K2LiVS4 (Fddd)

K2LiVS4 was modelled from Cs2LiVS4 (Fddd) by replacing Cs by K.

We optimised the atoms and lattice with plane-wave r2SCAN in VASP, keeping the symmetry. We then ran the hybrid HSE06 (VASP) on the result. For comparison we relaxed it with PBEsol (VASP) and the machine-learned potential PET-OMat-S.

Computing times, on virtual CPUs of a shared server
Method | k-points | One run
r2SCAN (VASP) | 5×5×5 | not given
r2SCAN (GPAW) | 5×5×5 | 29 min on 8 CPUs
PBEsol (VASP) | 5×5×5 | not given
TPSS (Quantum ESPRESSO) | 5×5×5 | not given
HSE06 (VASP) | 3×3×3 | not given
PET-OMat-S | n/a | under 1 s on 1 CPU
One run is the wall time to compute the 16-atom cell from scratch, at fixed geometry with those k-points, plus any analysis of its bands, orbitals and charges, which differs between methods.

The formation energy's elemental references include the S8 molecule.

The crystal is orthorhombic, Fddd (No. 70, origin choice 1), with a = 5.797 Å, b = 12.808 Å, c = 22.318 Å. Its sites are Li 8b (0, 0, 1/2); S 32h (0.034, 0.1527, 0.3049); V 8a (0, 0, 0); K 16g (0, 0, 0.1795). K has 6 S at 3.29 to 3.42 Å.

At 0 K, PET-OMat-S finds a vibration that is very soft or unstable.

Property | Method and value
Band gap (eV) | r2SCAN gives 1.82, HSE06 gives 2.59, PBEsol gives 1.49
Formation energy (eV/atom) | r2SCAN gives −1.380, PBEsol gives −1.170, PET-OMat-S gives −1.189
Volume per atom (Å³) | r2SCAN gives 25.89, PBEsol gives 24.94, PET-OMat-S gives 26.83
Harmonic-mean electron mass (m_e) | r2SCAN gives 1.724, PBEsol gives 1.577
Harmonic-mean hole mass (m_e) | r2SCAN gives 1.99, PBEsol gives 1.85

In r2SCAN the gap is direct; the valence edge is mainly S p; the conduction edge is mainly V d.